Relaxed structures: U2SbN2

One point defect at a time was put into U2SbN2: N vacancy; Sb vacancy; H interstitial. The perfect cell has 25 atoms. In each cell the atoms and the lattice relaxed.

U2SbN2 (I4/mmm), spin-polarized, relaxed in PBEsol:
{"group": "I4/mmm", "cell": {"a": 3.818, "c": 12.103}, "sites": [["N", "4d", 0, 0.5, 0.25], ["Sb", "2a", 0, 0, 0], ["U", "4e", 0, 0, 0.3446]]}

A neutral N vacancy in U2SbN2 (I4/mmm), 25-atom cell, spin-polarized, relaxed in PBEsol:
{"group": "I-4", "cell": {"a": 8.506, "c": 12.136}, "sites": [["N", "2d", 0, 0.5, 0.75], ["N", "8g", 0.0979, 0.208, 0.2503], ["N", "8g", 0.0986, 0.1989, 0.7518], ["Sb", "2a", 0, 0, 0], ["Sb", "8g", 0.0989, 0.6992, 0.4995], ["U", "4e", 0, 0, 0.3443], ["U", "8g", 0.1026, 0.6995, 0.8446], ["U", "8g", 0.1028, 0.7059, 0.15]]}

A neutral Sb vacancy in U2SbN2 (I4/mmm), 25-atom cell, spin-polarized, relaxed in PBEsol:
{"group": "I4/m", "cell": {"a": 8.551, "c": 12.207}, "sites": [["N", "4d", 0, 0.5, 0.25], ["N", "16i", 0.0987, 0.1997, 0.2457], ["Sb", "8h", 0.1105, 0.6965, 0.5], ["U", "4e", 0, 0, 0.3406], ["U", "16i", 0.1035, 0.6952, 0.1566]]}

A neutral H interstitial in U2SbN2 (I4/mmm), 25-atom cell, spin-polarized, relaxed in PBEsol:
26
Lattice="3.8163 7.6326 0 7.6328 -3.8164 0 -1.9082 5.7245 -6.0984" pbc="T T T"
U -0.015 3.847 -4.209
U 3.824 3.839 -4.209
U 7.625 3.869 -4.209
U 3.831 7.678 -4.209
U 7.633 7.67 -4.142
N 7.622 1.948 -3.08
N 1.906 3.843 -3.08
N 3.827 5.76 -3.08
N 1.91 7.681 -3.08
N 5.735 0.036 -3.018
N 3.819 1.957 -3.018
N 5.725 3.854 -3.049
N 7.631 5.752 -3.018
N 5.714 7.673 -3.018
N 3.816 9.579 -3.049
U 1.908 5.762 -1.956
U 1.901 1.961 -1.889
U 5.739 1.953 -1.889
U 9.548 5.748 -1.889
U 5.71 5.755 -1.889
Sb 7.62 -3.795 0
Sb 3.816 0.038 0
Sb 7.645 0.053 0
H 9.541 1.945 0
Sb 7.649 3.842 0
Sb 3.801 3.867 0
